Relaxed structures: SnTe2

In a sheet of SnTe2, every Sn atom was replaced by Ti, Zr or W. Each began in the structure of SnTe2, and the atoms and the in-plane lattice relaxed within its symmetry.

A sheet of WTe2, unstable to distortion according to a learned potential, relaxed in PBE (VASP):
3
Lattice="3.5094 0 0 -1.7547 3.0392 0 0 0 16.5371" pbc="T T F"
Te 0 0 6.404
W 1.755 1.013 8.269
Te 0 2.026 10.133

A sheet of WTe2, held on the lattice of SnTe2, relaxed in PBE (VASP):
3
Lattice="4.13 0 0 -2.065 3.5767 0 0 0 16.394" pbc="T T F"
Te 0 0 6.659
W 2.065 1.192 8.197
Te 0 2.384 9.735
